Relaxed structures: Au4GeSb3

In Au4GeSb3, a fraction x of the Au atoms was replaced by Ag. Every composition used one cell of 8 atoms with 4 of these sites, and the atoms and the lattice relaxed.

Au4GeSb3 (Pm-3m), relaxed in r2SCAN (VASP):
{"group": "Pm-3m", "cell": {"a": 5.635}, "sites": [["Au", "1a", 0, 0, 0], ["Au", "3c", 0, 0.5, 0.5], ["Ge", "1b", 0.5, 0.5, 0.5], ["Sb", "3d", 0, 0, 0.5]]}

AgAu3GeSb3 (Pm-3m), relaxed in PBEsol (VASP):
{"group": "Pm-3m", "cell": {"a": 5.593}, "sites": [["Ag", "1a", 0, 0, 0], ["Au", "3c", 0, 0.5, 0.5], ["Ge", "1b", 0.5, 0.5, 0.5], ["Sb", "3d", 0, 0, 0.5]]}

Ag2Au2GeSb3 (P4/mmm), unstable to distortion according to a learned potential, relaxed in PBEsol (VASP):
{"group": "P4/mmm", "cell": {"a": 5.587, "c": 5.617}, "sites": [["Ag", "1a", 0, 0, 0], ["Ag", "1c", 0.5, 0.5, 0], ["Au", "2e", 0, 0.5, 0.5], ["Ge", "1d", 0.5, 0.5, 0.5], ["Sb", "1b", 0, 0, 0.5], ["Sb", "2f", 0, 0.5, 0]]}

Ag3AuGeSb3 (P4/mmm), unstable to distortion according to a learned potential, relaxed in PBEsol (VASP):
{"group": "P4/mmm", "cell": {"a": 5.611, "c": 5.587}, "sites": [["Ag", "1a", 0, 0, 0], ["Ag", "2e", 0, 0.5, 0.5], ["Au", "1c", 0.5, 0.5, 0], ["Ge", "1d", 0.5, 0.5, 0.5], ["Sb", "1b", 0, 0, 0.5], ["Sb", "2f", 0, 0.5, 0]]}

Ag4GeSb3 (Pm-3m), unstable to distortion according to a learned potential, relaxed in PBEsol (VASP):
{"group": "Pm-3m", "cell": {"a": 5.609}, "sites": [["Ag", "1a", 0, 0, 0], ["Ag", "3c", 0, 0.5, 0.5], ["Ge", "1b", 0.5, 0.5, 0.5], ["Sb", "3d", 0, 0, 0.5]]}
